Trigonal AcTlI from first principles

The starting structure is a calculated one from the Alexandria database (agm005639281).

Method
r2SCAN+D3(BJ): meta-GGA DFT (our DFT code), gave the structure
HSE06+D3(BJ): hybrid DFT (our DFT code), at the r2SCAN+D3(BJ) geometry
rVV10: plane-wave DFT (our DFT code), relaxed for itself
r2SCAN+rVV10+SOC: meta-GGA DFT (our DFT code), at the r2SCAN+D3(BJ) geometry

Computing times, on virtual CPUs of a shared Intel Xeon server
Method | k-points | One run
r2SCAN+D3(BJ) (our DFT code) | 6×6×6 | 3 min on 1 CPU
rVV10 (our DFT code) | 6×6×6 | 92 s on 2 CPUs
r2SCAN+rVV10+SOC (our DFT code) | 6×6×6 | 2.2 min on 4 CPUs
TASK (VASP) | 6×6×6 | not given
N12-SX (VASP) | 3×3×3 | not given
HSE06+D3(BJ) (our DFT code) | 3×3×3 | 2 min on 2 CPUs
One run is the wall time to compute the 6-atom cell from scratch, at fixed geometry with those k-points, plus any analysis of its bands, orbitals and charges, which differs between methods.

The formation energy's elemental references include the I2 molecule.

Properties
Property | Method and value
Band gap (eV) | r2SCAN+D3(BJ) gives 0.54, HSE06+D3(BJ) gives 0.65, rVV10 gives 0.34, r2SCAN+rVV10+SOC gives 0.39
Formation energy (eV/atom) | r2SCAN+D3(BJ) gives −1.244, rVV10 gives −1.057
Volume per atom (Å³) | r2SCAN+D3(BJ) gives 39.90, rVV10 gives 40.58
Bulk modulus (GPa) | rVV10 gives 25
Harmonic-mean electron mass (m_e) | r2SCAN+D3(BJ) gives 0.521, rVV10 gives 0.079
Harmonic-mean hole mass (m_e) | r2SCAN+D3(BJ) gives 0.54, rVV10 gives 0.55
Shear modulus (GPa) | rVV10 gives 12
Highest TO phonon at Γ (cm⁻¹) | rVV10 gives 119

In r2SCAN+D3(BJ) the valence edge is mainly Ac d and Tl p.

Stability
At 0 K, rVV10 finds no imaginary vibration at the zone centre.

Structure
The crystal is trigonal (R-3m). Its primitive cell in POSCAR format:
AcTlI
1.0
-4.8273 0 0
2.4137 -4.1806 0
2.4137 1.3935 11.8635
I Tl Ac
2 2 2
Direct
0.5744 0.2872 0.8616
0.4256 0.7128 0.1384
0.3027 0.1514 0.4541
0.6973 0.8486 0.5459
0.8719 0.4359 0.3078
0.1281 0.5641 0.6922